Orthorhombic La2Mn2O5 from first principles

La2Mn2O5 was modelled from La2Cu2O5 (Pbam) by replacing Cu by Mn.

The geometry is from r2SCAN (VASP, 520 eV cutoff) under symmetry constraints. Values from PBEsol (VASP) and the machine-learned potential MACE-MPA-0 follow a separate relaxation.

Computing times, on virtual CPUs of a shared Intel Xeon server
Method | k-points | One run
r2SCAN (VASP) | 6×3×8 | not given
PBEsol (VASP) | 6×3×8 | not given
HSE06 (VASP) | 3×2×5 | not given
MACE-MPA-0 | n/a | under 1 s on 1 CPU
PBEsol+DMFT (w2dynamics) | 10×6×4 | 14 min on 8 CPUs
One run is the wall time to compute the 18-atom cell from scratch, at fixed geometry with those k-points, plus any analysis of its bands, orbitals and charges, which differs between methods. DMFT's k-points and times are for primitive cells, which can have fewer atoms, and one run covers its bands and all the iterations of its loop.

The formation energy's elemental references include antiferromagnetic fcc Mn. The spins were started parallel, and another order may lie lower.

Method | Formation energy (eV/atom) | Spin moment per atom (μB) | Volume per atom (Å³) | Bulk modulus (GPa)
r2SCAN | −2.901 | 0.89 | 12.86 | n/a
PBEsol | −2.575 | 0.76 | 12.13 | n/a
MACE-MPA-0 | n/a | n/a | 15.37 | 71

It has no band gap in r2SCAN. Dynamical mean-field theory (PBEsol+DMFT in w2dynamics; U = 6.8 eV and J = 0.76 eV on Mn d; a static U of 8 eV on O p; no 4f states) describes the paramagnet at 600 K. Such results depend on U and J, and a gap is typically 0.6 eV off. The paramagnet is an insulator, whose states are 55% Mn d just below the gap and 28% just above. It has a gap of about 0.2 eV and unscreened d moments of up to 4.6 μB.

At 0 K, MACE-MPA-0 finds no imaginary vibration in a supercell of 72 atoms.

Orthorhombic, Pbam (No. 55), with a = 5.427 Å, b = 10.773 Å, c = 3.958 Å
O 2b (0, 0, 1/2), 4g (0.211, 0.3895, 0), 4h (0.417, 0.2226, 1/2)
Mn 4h (0.205, 0.3882, 1/2)
La 4g (0.220, 0.1295, 0)

Mn has 5 O at 1.97 to 2.12 Å.